Computed properties of NbCoAl5 (P4/mmm)

NbCoAl5 was derived from HfCoAl5 (P4/mmm) by replacing Hf by Nb.

Method
The geometry is from r2SCAN (VASP, 450 eV cutoff) under symmetry constraints. Values from the machine-learned potential PET-OMat-S and BEEF-vdW (VASP) follow a separate relaxation.

Computing times, on virtual CPUs of a shared Intel Xeon server
Method | k-points | One run
r2SCAN (VASP) | 10×10×6 | 3.2 min on 2 CPUs
BEEF-vdW (VASP) | 10×10×6 | 2.3 min on 1 CPU
PET-OMat-S | n/a | under 1 s on 1 CPU
One run is the wall time to compute the 7-atom cell from scratch, at fixed geometry with those k-points, plus any analysis of its bands, orbitals and charges, which differs between methods.

The properties listed below are for a state with no moment on Co. BEEF-vdW is a GGA with nonlocal correlation for dispersion forces, fitted with surface chemistry in mind. The density of states is a broadened average over interpolated bands, and can be 20% or more from the value at the Fermi level itself.

Properties
Formation energy (eV/atom): r2SCAN gives −0.384, PET-OMat-S gives −0.383, BEEF-vdW gives −0.360
Volume per atom (Å³): r2SCAN gives 15.14, PET-OMat-S gives 15.51, BEEF-vdW gives 15.47
Bulk modulus (GPa): PET-OMat-S gives 111
Density of states at E_F (states/eV per atom): r2SCAN gives 0.45, BEEF-vdW gives 0.50

It has no band gap in r2SCAN, and the states at the Fermi level are mainly Nb d and Co d.

Stability
At 0 K, PET-OMat-S finds it unstable, with imaginary vibration in a supercell of 56 atoms (down to 108i cm⁻¹).

Structure
The crystal is tetragonal (P4/mmm). Its primitive cell in POSCAR format:
NbCoAl5
1.0
4.0302 0 0
0 4.0302 0
0 0 6.5263
Al Co Nb
5 1 1
Direct
0.5 0.5 0
0 0.5 0.3018
0 0.5 0.6982
0.5 0 0.3018
0.5 0 0.6982
0 0 0.5
0 0 0